Relaxed structures: BP

In BP, a fraction x of the P atoms was replaced by N. Every composition used one cell of 8 atoms with 4 of these sites, and the atoms and the lattice relaxed.

B4P3N (P-43m), relaxed in PBEsol (Quantum ESPRESSO):
{"group": "P-43m", "cell": {"a": 4.313}, "sites": [["B", "4e", 0.2738, 0.2738, 0.2738], ["N", "1b", 0.5, 0.5, 0.5], ["P", "3d", 0, 0, 0.5]]}

B4P3N (P-43m), relaxed in LDA (CP2K):
{"group": "P-43m", "cell": {"a": 4.284}, "sites": [["B", "4e", 0.2734, 0.2734, 0.2734], ["N", "1b", 0.5, 0.5, 0.5], ["P", "3d", 0, 0, 0.5]]}

B2PN (P-4m2), relaxed in rSCAN (VASP):
{"group": "P-4m2", "cell": {"a": 2.896, "c": 4.13}, "sites": [["B", "2g", 0, 0.5, 0.2915], ["N", "1d", 0, 0, 0.5], ["P", "1b", 0.5, 0.5, 0]]}

B4PN3 (P-43m), relaxed in PBEsol (Quantum ESPRESSO):
{"group": "P-43m", "cell": {"a": 3.875}, "sites": [["B", "4e", 0.2699, 0.2699, 0.7301], ["N", "3c", 0, 0.5, 0.5], ["P", "1a", 0, 0, 0]]}

B4PN3 (P-43m), relaxed in LDA (CP2K):
{"group": "P-43m", "cell": {"a": 3.848}, "sites": [["B", "4e", 0.2697, 0.2697, 0.7303], ["N", "3c", 0, 0.5, 0.5], ["P", "1a", 0, 0, 0]]}

BN (F-43m), relaxed in rSCAN (VASP):
{"group": "F-43m", "cell": {"a": 3.605}, "sites": [["B", "4a", 0, 0, 0], ["N", "4c", 0.25, 0.25, 0.25]]}
